Relaxed structures: Ru2IrNi

In Ru2IrNi, every Ir atom was replaced by Cu or Rh. Each began in the structure of Ru2IrNi, and the atoms and the lattice relaxed within its symmetry.

Ru2IrNi (P3m1), relaxed in PBEsol (our DFT code):
{"group": "P3m1", "cell": {"a": 2.678, "c": 8.318}, "sites": [["Ir", "1c", "2/3", "1/3", 0.6205], ["Ni", "1a", 0, 0, 0.3715], ["Ru", "1a", 0, 0, 0.8795], ["Ru", "1c", "2/3", "1/3", 0.1285]]}

Ru2IrNi (P3m1), relaxed in LDA (VASP):
{"group": "P3m1", "cell": {"a": 2.667, "c": 8.262}, "sites": [["Ir", "1c", "2/3", "1/3", 0.6196], ["Ni", "1a", 0, 0, 0.371], ["Ru", "1a", 0, 0, 0.88], ["Ru", "1c", "2/3", "1/3", 0.1294]]}

Ru2IrNi (P3m1), relaxed in r2SCAN (our DFT code):
{"group": "P3m1", "cell": {"a": 2.69, "c": 8.337}, "sites": [["Ir", "1c", "2/3", "1/3", 0.62], ["Ni", "1a", 0, 0, 0.3714], ["Ru", "1a", 0, 0, 0.8798], ["Ru", "1c", "2/3", "1/3", 0.1288]]}

Ru2CuNi (P3m1), relaxed in LDA (VASP):
{"group": "P3m1", "cell": {"a": 2.627, "c": 8.104}, "sites": [["Cu", "1c", "2/3", "1/3", 0.6151], ["Ni", "1a", 0, 0, 0.3767], ["Ru", "1a", 0, 0, 0.8778], ["Ru", "1c", "2/3", "1/3", 0.1305]]}

Ru2CuNi (P3m1), relaxed in r2SCAN (our DFT code):
{"group": "P3m1", "cell": {"a": 2.654, "c": 8.21}, "sites": [["Cu", "1c", "2/3", "1/3", 0.6154], ["Ni", "1a", 0, 0, 0.3755], ["Ru", "1a", 0, 0, 0.8791], ["Ru", "1c", "2/3", "1/3", 0.1299]]}

Ru2CuNi (P3m1), relaxed in PBE (CP2K):
{"group": "P3m1", "cell": {"a": 2.679, "c": 8.348}, "sites": [["Cu", "1c", "2/3", "1/3", 0.6166], ["Ni", "1a", 0, 0, 0.3743], ["Ru", "1a", 0, 0, 0.8802], ["Ru", "1c", "2/3", "1/3", 0.1289]]}

Ru2RhNi (P3m1), relaxed in PBEsol (our DFT code):
{"group": "P3m1", "cell": {"a": 2.669, "c": 8.283}, "sites": [["Ni", "1a", 0, 0, 0.3712], ["Rh", "1c", "2/3", "1/3", 0.6209], ["Ru", "1a", 0, 0, 0.8792], ["Ru", "1c", "2/3", "1/3", 0.1287]]}

Ru2RhNi (P3m1), relaxed in LDA (VASP):
{"group": "P3m1", "cell": {"a": 2.655, "c": 8.217}, "sites": [["Ni", "1a", 0, 0, 0.3715], ["Rh", "1c", "2/3", "1/3", 0.62], ["Ru", "1a", 0, 0, 0.8789], ["Ru", "1c", "2/3", "1/3", 0.1296]]}

Ru2RhNi (P3m1), relaxed in r2SCAN (our DFT code):
{"group": "P3m1", "cell": {"a": 2.683, "c": 8.302}, "sites": [["Ni", "1a", 0, 0, 0.3708], ["Rh", "1c", "2/3", "1/3", 0.6204], ["Ru", "1a", 0, 0, 0.8797], ["Ru", "1c", "2/3", "1/3", 0.1291]]}

Ru2CuNi (P3m1), held on the lattice of Ru2IrNi, relaxed in PBEsol (our DFT code):
{"group": "P3m1", "cell": {"a": 2.678, "c": 8.318}, "sites": [["Cu", "1c", "2/3", "1/3", 0.6167], ["Ni", "1a", 0, 0, 0.3737], ["Ru", "1a", 0, 0, 0.881], ["Ru", "1c", "2/3", "1/3", 0.1285]]}

Ru2CuNi (P3m1), held on the lattice of Ru2IrNi, relaxed in LDA (VASP):
{"group": "P3m1", "cell": {"a": 2.667, "c": 8.262}, "sites": [["Cu", "1c", "2/3", "1/3", 0.6159], ["Ni", "1a", 0, 0, 0.3743], ["Ru", "1a", 0, 0, 0.8806], ["Ru", "1c", "2/3", "1/3", 0.1293]]}

Ru2CuNi (P3m1), held on the lattice of Ru2IrNi, relaxed in r2SCAN (our DFT code):
{"group": "P3m1", "cell": {"a": 2.69, "c": 8.336}, "sites": [["Cu", "1c", "2/3", "1/3", 0.616], ["Ni", "1a", 0, 0, 0.3735], ["Ru", "1a", 0, 0, 0.8816], ["Ru", "1c", "2/3", "1/3", 0.129]]}

Ru2CuNi (P3m1), held on the lattice of Ru2IrNi, relaxed in PBE (CP2K):
{"group": "P3m1", "cell": {"a": 2.708, "c": 8.431}, "sites": [["Cu", "1c", "2/3", "1/3", 0.6171], ["Ni", "1a", 0, 0, 0.3728], ["Ru", "1a", 0, 0, 0.8818], ["Ru", "1c", "2/3", "1/3", 0.1283]]}
